BaPbTiSnO6 (Pm)

This crystal was derived from BaSrTi2O6 (Pm; itself made from BaTiO3 by substitution) by replacing Sr by Pb, then replacing 50% of the Ti by Sn in an ordered pattern.

Method
The geometry is from PBE (GPAW, 800 eV cutoff) under symmetry constraints. Single-point runs followed with the hybrid HSE06 (VASP). Values from optB86b-vdW+U (VASP; U = 3 eV on Ti d) follow a separate relaxation.

Computing times, on virtual CPUs of a shared server
Method | k-points | One run
PBE (GPAW) | 5×6×3 | 2.8 min on 6 CPUs
optB86b-vdW+U (VASP) | 5×6×3 | not given
LAK (VASP) | 5×6×3 | not given
HSE06 (VASP) | 3×4×2 | not given
One run is the wall time to compute the 10-atom cell from scratch, at fixed geometry with those k-points, plus any analysis of its bands, orbitals and charges, which differs between methods.

Spin-orbit coupling is left out of the properties listed below, though the crystal holds Pb.

Structure
The crystal is monoclinic (Pm). Its primitive cell in POSCAR format:
BaPbTiSnO6
1.0
4.1909 -0.0036 0
0 0 -4.0835
-0.0057 8.0953 0
O Sn Ti Pb Ba
6 1 1 1 1
Direct
0.4873 0.5 0.4925
0.9931 0.5 0.7446
0.4711 0 0.7562
0.4493 0.5 0.0102
0.9605 0.5 0.2511
0.4696 0 0.2481
0.5029 0.5 0.7546
0.5332 0.5 0.252
0.0875 0 0.0121
0.0052 0 0.4988

Ti has 6 O at 1.79 to 2.40 Å; Sn has 6 O at 2.05 to 2.14 Å; Pb has 4 O at 2.49 to 2.62 Å.

Stability
At 0 K, the machine-learned potential MACE-MPA-0 finds it unstable, with imaginary vibration at the zone centre (down to 114i cm⁻¹). Its PBE energy of mixing from BaPbTi2O6 and BaPbSn2O6 in the Pmm2 structure is +4 meV/atom.

Properties
Method | Band gap (eV) | Formation energy (eV/atom) | Volume per atom (Å³) | Harmonic-mean electron mass (m_e)
PBE | 2.13 | −2.215 | 13.85 | 0.527
HSE06 | 3.53 | n/a | n/a | n/a
optB86b-vdW+U | 2.18 | n/a | 13.53 | 0.427

In PBE the gap is indirect; the valence edge is mainly O p.